Relaxed structures: B4PAsSb2

One point defect at a time was put into B4PAsSb2: B vacancy (next to 3 P and 1 Sb); Sb vacancy (site 2 of 2); As-on-Sb antisite (site 2 of 2). The perfect cell has 32 atoms. Its lattice was held, and the atoms relaxed.

B4PAsSb2 (R3m), relaxed in r2SCAN:
{"group": "R3m", "cell": {"a": 3.512, "c": 34.499}, "sites": [["As", "3a", 0, 0, 0.5005], ["B", "3a", 0, 0, 0.0575], ["B", "3a", 0, 0, 0.317], ["B", "3a", 0, 0, 0.5601], ["B", "3a", 0, 0, 0.8145], ["P", "3a", 0, 0, 0.0013], ["Sb", "3a", 0, 0, 0.2507], ["Sb", "3a", 0, 0, 0.7485]]}

B4PAsSb2 (R3m), relaxed in PBEsol:
{"group": "R3m", "cell": {"a": 3.495, "c": 34.355}, "sites": [["As", "3a", 0, 0, 0.5004], ["B", "3a", 0, 0, 0.0574], ["B", "3a", 0, 0, 0.3172], ["B", "3a", 0, 0, 0.56], ["B", "3a", 0, 0, 0.8145], ["P", "3a", 0, 0, 0.0012], ["Sb", "3a", 0, 0, 0.2509], ["Sb", "3a", 0, 0, 0.7485]]}

A neutral B vacancy (next to 3 P and 1 Sb) in B4PAsSb2 (R3m), 32-atom cell, relaxed in r2SCAN:
{"group": "R3m", "cell": {"a": 7.025, "c": 34.499}, "sites": [["As", "3a", 0, 0, 0.5001], ["As", "9b", 0.1683, 0.3365, 0.8345], ["B", "3a", 0, 0, 0.0565], ["B", "3a", 0, 0, 0.5594], ["B", "3a", 0, 0, 0.8161], ["B", "9b", 0.0004, 0.5002, 0.8142], ["B", "9b", 0.0071, 0.5036, 0.3166], ["B", "9b", 0.1676, 0.3352, 0.3891], ["B", "9b", 0.1698, 0.3396, 0.8945], ["P", "3a", 0, 0, 0.0006], ["P", "9b", 0.1793, 0.3587, 0.334], ["Sb", "3a", 0, 0, 0.2565], ["Sb", "3a", 0, 0, 0.7501], ["Sb", "9b", 0.0005, 0.5003, 0.2505], ["Sb", "9b", 0.0009, 0.5004, 0.7478]]}

A neutral B vacancy (next to 3 P and 1 Sb) in B4PAsSb2 (R3m), 32-atom cell, relaxed in PBEsol:
{"group": "R3m", "cell": {"a": 6.99, "c": 34.355}, "sites": [["As", "3a", 0, 0, 0.4999], ["As", "9b", 0.1685, 0.337, 0.8346], ["B", "3a", 0, 0, 0.0563], ["B", "3a", 0, 0, 0.5593], ["B", "3a", 0, 0, 0.8163], ["B", "9b", 0.0006, 0.5003, 0.8142], ["B", "9b", 0.006, 0.503, 0.3166], ["B", "9b", 0.1675, 0.335, 0.3889], ["B", "9b", 0.1707, 0.3413, 0.8946], ["P", "3a", 0, 0, 0.0003], ["P", "9b", 0.1788, 0.3575, 0.3337], ["Sb", "3a", 0, 0, 0.2581], ["Sb", "3a", 0, 0, 0.7502], ["Sb", "9b", 0.0003, 0.5002, 0.2505], ["Sb", "9b", 0.0009, 0.5004, 0.7478]]}

A neutral Sb vacancy (site 2 of 2) in B4PAsSb2 (R3m), 32-atom cell, spin-polarized, relaxed in r2SCAN:
{"group": "R3m", "cell": {"a": 7.025, "c": 34.499}, "sites": [["As", "3a", 0, 0, 0.5006], ["As", "9b", 0.0022, 0.5011, 0.5], ["B", "3a", 0, 0, 0.0578], ["B", "3a", 0, 0, 0.3214], ["B", "3a", 0, 0, 0.5599], ["B", "3a", 0, 0, 0.8121], ["B", "9b", 0.001, 0.5005, 0.0573], ["B", "9b", 0.0367, 0.5184, 0.558], ["B", "9b", 0.1669, 0.3337, 0.6512], ["B", "9b", 0.167, 0.334, 0.1479], ["P", "3a", 0, 0, 0.0016], ["P", "9b", 0.005, 0.5025, 0.0011], ["Sb", "3a", 0, 0, 0.747], ["Sb", "9b", 0.006, 0.503, 0.2522], ["Sb", "9b", 0.1669, 0.3339, 0.0818]]}

A neutral Sb vacancy (site 2 of 2) in B4PAsSb2 (R3m), 32-atom cell, spin-polarized, relaxed in PBEsol:
{"group": "R3m", "cell": {"a": 6.99, "c": 34.355}, "sites": [["As", "3a", 0, 0, 0.5004], ["As", "9b", 0.1677, 0.3355, 0.834], ["B", "3a", 0, 0, 0.0572], ["B", "3a", 0, 0, 0.3221], ["B", "3a", 0, 0, 0.5598], ["B", "3a", 0, 0, 0.8143], ["B", "9b", 0.001, 0.5005, 0.057], ["B", "9b", 0.0066, 0.5033, 0.5596], ["B", "9b", 0.1668, 0.3336, 0.1477], ["B", "9b", 0.1671, 0.3342, 0.6505], ["P", "3a", 0, 0, 0.001], ["P", "9b", 0.0024, 0.5012, 0.0004], ["Sb", "3a", 0, 0, 0.7479], ["Sb", "9b", 0.0033, 0.5017, 0.2513], ["Sb", "9b", 0.1667, 0.3334, 0.0817]]}

A neutral As-on-Sb antisite (site 2 of 2) in B4PAsSb2 (R3m), 32-atom cell, relaxed in r2SCAN:
{"group": "R3m", "cell": {"a": 7.025, "c": 34.499}, "sites": [["As", "3a", 0, 0, 0.2505], ["As", "3a", 0, 0, 0.5005], ["As", "9b", 0.1684, 0.3368, 0.8347], ["B", "3a", 0, 0, 0.0573], ["B", "3a", 0, 0, 0.3137], ["B", "3a", 0, 0, 0.56], ["B", "3a", 0, 0, 0.8158], ["B", "9b", 0.0002, 0.5001, 0.8145], ["B", "9b", 0.0011, 0.5006, 0.3168], ["B", "9b", 0.0012, 0.5006, 0.0569], ["B", "9b", 0.1745, 0.3491, 0.895], ["P", "3a", 0, 0, 0.0011], ["P", "9b", 0, 0.5, 0.0004], ["Sb", "3a", 0, 0, 0.7484], ["Sb", "9b", 0, 0.5, 0.7483], ["Sb", "9b", 0.001, 0.5005, 0.2508]]}

A neutral As-on-Sb antisite (site 2 of 2) in B4PAsSb2 (R3m), 32-atom cell, relaxed in PBEsol:
{"group": "R3m", "cell": {"a": 6.99, "c": 34.355}, "sites": [["As", "3a", 0, 0, 0.2506], ["As", "3a", 0, 0, 0.5004], ["As", "9b", 0.1684, 0.3368, 0.8346], ["B", "3a", 0, 0, 0.0572], ["B", "3a", 0, 0, 0.3137], ["B", "3a", 0, 0, 0.56], ["B", "3a", 0, 0, 0.8159], ["B", "9b", 0.0002, 0.5001, 0.8145], ["B", "9b", 0.001, 0.5005, 0.317], ["B", "9b", 0.0012, 0.5006, 0.0568], ["B", "9b", 0.1747, 0.3494, 0.895], ["P", "3a", 0, 0, 0.001], ["P", "9b", 0.0002, 0.5001, 0.0003], ["Sb", "3a", 0, 0, 0.7485], ["Sb", "9b", 0, 0.5, 0.7484], ["Sb", "9b", 0.0008, 0.5004, 0.251]]}
